Relaxed structures: CsSrBi

In CsSrBi, one Sr atom in 8 was replaced by K, In or La. All runs used one cell of 24 atoms, in which the atoms and the lattice relaxed.

CsSrBi (P4/nmm), relaxed in r2SCAN (VASP):
{"group": "P4/nmm", "origin": 2, "cell": {"a": 5.798, "c": 9.033}, "sites": [["Bi", "2c", 0.25, 0.25, 0.804], ["Cs", "2c", 0.25, 0.25, 0.369], ["Sr", "2a", 0.25, 0.75, 0]]}

CsSrBi (P4/nmm), relaxed in SOGGA11 (VASP):
{"group": "P4/nmm", "origin": 2, "cell": {"a": 6.1, "c": 9.366}, "sites": [["Bi", "2c", 0.25, 0.25, 0.8181], ["Cs", "2c", 0.25, 0.25, 0.3739], ["Sr", "2a", 0.25, 0.75, 0]]}

K substituting for Sr in CsSrBi (P4/nmm), 1 in 8, spin-polarized, relaxed in r2SCAN (VASP):
{"group": "I-4m2", "cell": {"a": 11.566, "c": 18.242}, "sites": [["Bi", "8i", 0, 0.2486, 0.5989], ["Bi", "8i", 0, 0.2604, 0.1014], ["Cs", "8i", 0, 0.2443, 0.815], ["Cs", "8i", 0, 0.2507, 0.317], ["K", "2a", 0, 0, 0], ["Sr", "2b", 0, 0, 0.5], ["Sr", "4f", 0, 0.5, 0.5046], ["Sr", "8g", 0.2491, 0.2491, 0]]}

K substituting for Sr in CsSrBi (P4/nmm), 1 in 8, spin-polarized, relaxed in PBEsol (VASP):
{"group": "I-4m2", "cell": {"a": 11.383, "c": 17.978}, "sites": [["Bi", "8i", 0, 0.2489, 0.6007], ["Bi", "8i", 0, 0.26, 0.1037], ["Cs", "8i", 0, 0.2446, 0.8157], ["Cs", "8i", 0, 0.2508, 0.3178], ["K", "2a", 0, 0, 0], ["Sr", "2b", 0, 0, 0.5], ["Sr", "4f", 0, 0.5, 0.5037], ["Sr", "8g", 0.2485, 0.2485, 0]]}

K substituting for Sr in CsSrBi (P4/nmm), 1 in 8, spin-polarized, relaxed in SOGGA11 (VASP):
{"group": "I-4m2", "cell": {"a": 12.242, "c": 18.821}, "sites": [["Bi", "8i", 0, 0.2477, 0.5924], ["Bi", "8i", 0, 0.2639, 0.094], ["Cs", "8i", 0, 0.2437, 0.8128], ["Cs", "8i", 0, 0.2543, 0.3162], ["K", "2a", 0, 0, 0], ["Sr", "2b", 0, 0, 0.5], ["Sr", "4f", 0, 0.5, 0.5064], ["Sr", "8g", 0.2499, 0.2499, 0.5]]}

In substituting for Sr in CsSrBi (P4/nmm), 1 in 8, spin-polarized, relaxed in r2SCAN (VASP):
{"group": "I-4m2", "cell": {"a": 11.425, "c": 18.18}, "sites": [["Bi", "8i", 0, 0.2401, 0.0994], ["Bi", "8i", 0, 0.2518, 0.5979], ["Cs", "8i", 0, 0.2435, 0.3163], ["Cs", "8i", 0, 0.245, 0.818], ["In", "2a", 0, 0, 0], ["Sr", "2b", 0, 0, 0.5], ["Sr", "4f", 0, 0.5, 0.0016], ["Sr", "8g", 0.2453, 0.2453, 0]]}

In substituting for Sr in CsSrBi (P4/nmm), 1 in 8, spin-polarized, relaxed in PBEsol (VASP):
{"group": "I-4m2", "cell": {"a": 11.265, "c": 17.887}, "sites": [["Bi", "8i", 0, 0.2375, 0.1003], ["Bi", "8i", 0, 0.2521, 0.5998], ["Cs", "8i", 0, 0.2427, 0.3166], ["Cs", "8i", 0, 0.2462, 0.819], ["In", "2a", 0, 0, 0], ["Sr", "2b", 0, 0, 0.5], ["Sr", "4f", 0, 0.5, 0.0024], ["Sr", "8g", 0.2456, 0.2456, 0]]}

In substituting for Sr in CsSrBi (P4/nmm), 1 in 8, spin-polarized, relaxed in SOGGA11 (VASP):
{"group": "I-4m2", "cell": {"a": 11.999, "c": 18.975}, "sites": [["Bi", "8i", 0, 0.2319, 0.0892], ["Bi", "8i", 0, 0.2527, 0.5908], ["Cs", "8i", 0, 0.2423, 0.3109], ["Cs", "8i", 0, 0.2462, 0.8205], ["In", "2a", 0, 0, 0], ["Sr", "2b", 0, 0, 0.5], ["Sr", "4f", 0, 0.5, 0.0032], ["Sr", "8g", 0.2471, 0.2471, 0]]}
